Relaxed structures: HfTiNi2Ge2

In HfTiNi2Ge2, a fraction x of the Hf atoms was replaced by Zr. Every composition used one cell of 12 atoms with 2 of these sites, and the atoms and the lattice relaxed.

HfTiNi2Ge2 (R3m), relaxed in HSE06 (our DFT code):
{"group": "R3m", "cell": {"a": 4.039, "c": 19.839}, "sites": [["Ge", "3a", 0, 0, 0.2524], ["Ge", "3a", 0, 0, 0.7471], ["Hf", "3a", 0, 0, 0.5001], ["Ni", "3a", 0, 0, 0.3727], ["Ni", "3a", 0, 0, 0.8783], ["Ti", "3a", 0, 0, 0.9995]]}

HfTiNi2Ge2 (R3m), relaxed in PBEsol (our DFT code):
{"group": "R3m", "cell": {"a": 4.025, "c": 19.77}, "sites": [["Ge", "3a", 0, 0, 0.2522], ["Ge", "3a", 0, 0, 0.7473], ["Hf", "3a", 0, 0, 0.4999], ["Ni", "3a", 0, 0, 0.3728], ["Ni", "3a", 0, 0, 0.8781], ["Ti", "3a", 0, 0, 0.9997]]}

HfTiNi2Ge2 (R3m), relaxed in r2SCAN (our DFT code):
{"group": "R3m", "cell": {"a": 4.044, "c": 19.858}, "sites": [["Ge", "3a", 0, 0, 0.2521], ["Ge", "3a", 0, 0, 0.7474], ["Hf", "3a", 0, 0, 0.5], ["Ni", "3a", 0, 0, 0.3728], ["Ni", "3a", 0, 0, 0.8781], ["Ti", "3a", 0, 0, 0.9996]]}

HfTiNi2Ge2 (R3m), relaxed in LDA (VASP):
{"group": "R3m", "cell": {"a": 3.993, "c": 19.61}, "sites": [["Ge", "3a", 0, 0, 0.2528], ["Ge", "3a", 0, 0, 0.7477], ["Hf", "3a", 0, 0, 0.5001], ["Ni", "3a", 0, 0, 0.1222], ["Ni", "3a", 0, 0, 0.627], ["Ti", "3a", 0, 0, 0.0003]]}

HfTiNi2Ge2 (started in R3m), relaxed in vdW-DF3-opt2 (Quantum ESPRESSO):
{"group": "Cm", "cell": {"a": 7.0, "b": 4.042, "c": 7.017, "beta": 109.41}, "sites": [["Ge", "2a", 0.248, 0.5, 0.2435], ["Ge", "2a", 0.2525, 0, 0.7583], ["Hf", "2a", 0.0001, 0.5, 0.5002], ["Ni", "2a", 0.1219, 0, 0.3655], ["Ni", "2a", 0.1271, 0.5, 0.8817], ["Ti", "2a", 0.0002, 0, 0.0008]]}

HfTiNi2Ge2 (R3m), relaxed in r2SCAN+rVV10 (our DFT code):
{"group": "R3m", "cell": {"a": 4.032, "c": 19.8}, "sites": [["Ge", "3a", 0, 0, 0.2521], ["Ge", "3a", 0, 0, 0.7474], ["Hf", "3a", 0, 0, 0.5], ["Ni", "3a", 0, 0, 0.3728], ["Ni", "3a", 0, 0, 0.8781], ["Ti", "3a", 0, 0, 0.9996]]}

HfTiNi2Ge2 (R3m), relaxed in HISS (our DFT code):
{"group": "R3m", "cell": {"a": 4.023, "c": 19.752}, "sites": [["Ge", "3a", 0, 0, 0.2529], ["Ge", "3a", 0, 0, 0.7476], ["Hf", "3a", 0, 0, 0.4999], ["Ni", "3a", 0, 0, 0.1215], ["Ni", "3a", 0, 0, 0.6274], ["Ti", "3a", 0, 0, 0.0005]]}

HfZrTi2Ni4Ge4 (Pm), relaxed in PBEsol (our DFT code):
{"group": "Pm", "cell": {"a": 6.979, "b": 4.029, "c": 7.0, "beta": 109.41}, "sites": [["Ge", "1a", 0.2541, 0, 0.7598], ["Ge", "1a", 0.7465, 0, 0.2423], ["Ge", "1b", 0.2486, 0.5, 0.2429], ["Ge", "1b", 0.7521, 0.5, 0.7589], ["Hf", "1a", 0.5, 0, 0.5003], ["Ni", "1a", 0.1221, 0, 0.3649], ["Ni", "1a", 0.6272, 0, 0.8814], ["Ni", "1b", 0.1273, 0.5, 0.882], ["Ni", "1b", 0.6214, 0.5, 0.3656], ["Ti", "1a", 0.0003, 0, 0.0008], ["Ti", "1b", 0.5003, 0.5, 0.0009], ["Zr", "1b", 0.0001, 0.5, 0.5001]]}

HfZrTi2Ni4Ge4 (Pm), relaxed in r2SCAN (our DFT code):
{"group": "Pm", "cell": {"a": 7.014, "b": 4.05, "c": 7.035, "beta": 109.41}, "sites": [["Ge", "1a", 0.2544, 0, 0.7599], ["Ge", "1a", 0.7462, 0, 0.2422], ["Ge", "1b", 0.2488, 0.5, 0.243], ["Ge", "1b", 0.7519, 0.5, 0.7589], ["Hf", "1a", 0.4999, 0, 0.5], ["Ni", "1a", 0.1221, 0, 0.3645], ["Ni", "1a", 0.6272, 0, 0.8816], ["Ni", "1b", 0.1274, 0.5, 0.8824], ["Ni", "1b", 0.6212, 0.5, 0.3653], ["Ti", "1a", 0.0004, 0, 0.0012], ["Ti", "1b", 0.5004, 0.5, 0.0013], ["Zr", "1b", 0, 0.5, 0.4998]]}

HfZrTi2Ni4Ge4 (Pm), relaxed in LDA (VASP):
{"group": "Pm", "cell": {"a": 6.927, "b": 4.0, "c": 6.947, "beta": 109.41}, "sites": [["Ge", "1a", 0.2543, 0, 0.7601], ["Ge", "1a", 0.7462, 0, 0.2419], ["Ge", "1b", 0.2485, 0.5, 0.2426], ["Ge", "1b", 0.7521, 0.5, 0.7592], ["Hf", "1a", 0.5, 0, 0.5003], ["Ni", "1a", 0.1227, 0, 0.365], ["Ni", "1a", 0.627, 0, 0.8809], ["Ni", "1b", 0.1273, 0.5, 0.882], ["Ni", "1b", 0.621, 0.5, 0.3661], ["Ti", "1a", 0.0003, 0, 0.0008], ["Ti", "1b", 0.5003, 0.5, 0.0009], ["Zr", "1b", 0.0001, 0.5, 0.5002]]}

HfZrTi2Ni4Ge4 (Pm), relaxed in vdW-DF3-opt2 (Quantum ESPRESSO):
{"group": "Pm", "cell": {"a": 7.007, "b": 4.046, "c": 7.028, "beta": 109.4}, "sites": [["Ge", "1a", 0.2537, 0, 0.7597], ["Ge", "1a", 0.7469, 0, 0.2425], ["Ge", "1b", 0.2486, 0.5, 0.2429], ["Ge", "1b", 0.7521, 0.5, 0.759], ["Hf", "1a", 0.5001, 0, 0.5003], ["Ni", "1a", 0.1222, 0, 0.3646], ["Ni", "1a", 0.6271, 0, 0.8816], ["Ni", "1b", 0.1273, 0.5, 0.8822], ["Ni", "1b", 0.6213, 0.5, 0.3652], ["Ti", "1a", 0.0002, 0, 0.0008], ["Ti", "1b", 0.5003, 0.5, 0.0009], ["Zr", "1b", 0.0002, 0.5, 0.5001]]}

HfZrTi2Ni4Ge4 (Pm), relaxed in r2SCAN+rVV10 (our DFT code):
{"group": "Pm", "cell": {"a": 6.994, "b": 4.038, "c": 7.014, "beta": 109.41}, "sites": [["Ge", "1a", 0.2544, 0, 0.7599], ["Ge", "1a", 0.7462, 0, 0.2422], ["Ge", "1b", 0.2488, 0.5, 0.243], ["Ge", "1b", 0.7519, 0.5, 0.7588], ["Hf", "1a", 0.4999, 0, 0.5], ["Ni", "1a", 0.1222, 0, 0.3645], ["Ni", "1a", 0.6272, 0, 0.8815], ["Ni", "1b", 0.1274, 0.5, 0.8823], ["Ni", "1b", 0.6212, 0.5, 0.3654], ["Ti", "1a", 0.0004, 0, 0.0011], ["Ti", "1b", 0.5004, 0.5, 0.0012], ["Zr", "1b", 0.0001, 0.5, 0.4999]]}

HfZrTi2Ni4Ge4 (Pm), relaxed in HISS (our DFT code):
{"group": "Pm", "cell": {"a": 6.974, "b": 4.027, "c": 6.992, "beta": 109.42}, "sites": [["Ge", "1a", 0.2542, 0, 0.7603], ["Ge", "1a", 0.7464, 0, 0.2419], ["Ge", "1b", 0.2483, 0.5, 0.2423], ["Ge", "1b", 0.7524, 0.5, 0.7595], ["Hf", "1a", 0.4999, 0, 0.4998], ["Ni", "1a", 0.1216, 0, 0.364], ["Ni", "1a", 0.6275, 0, 0.8822], ["Ni", "1b", 0.1275, 0.5, 0.8825], ["Ni", "1b", 0.6213, 0.5, 0.3646], ["Ti", "1a", 0.0005, 0, 0.0017], ["Ti", "1b", 0.5006, 0.5, 0.0017], ["Zr", "1b", 0.9999, 0.5, 0.4995]]}

ZrTiNi2Ge2 (R3m), relaxed in vdW-DF3-opt2 (Quantum ESPRESSO):
{"group": "R3m", "cell": {"a": 4.05, "c": 19.924}, "sites": [["Ge", "3a", 0, 0, 0.2535], ["Ge", "3a", 0, 0, 0.7473], ["Ni", "3a", 0, 0, 0.1214], ["Ni", "3a", 0, 0, 0.6274], ["Ti", "3a", 0, 0, 0.0003], ["Zr", "3a", 0, 0, 0.5001]]}

ZrTiNi2Ge2 (R3m), relaxed in HISS (our DFT code):
{"group": "R3m", "cell": {"a": 4.03, "c": 19.813}, "sites": [["Ge", "3a", 0, 0, 0.2529], ["Ge", "3a", 0, 0, 0.7463], ["Ni", "3a", 0, 0, 0.3725], ["Ni", "3a", 0, 0, 0.8787], ["Ti", "3a", 0, 0, 0.9994], ["Zr", "3a", 0, 0, 0.5002]]}
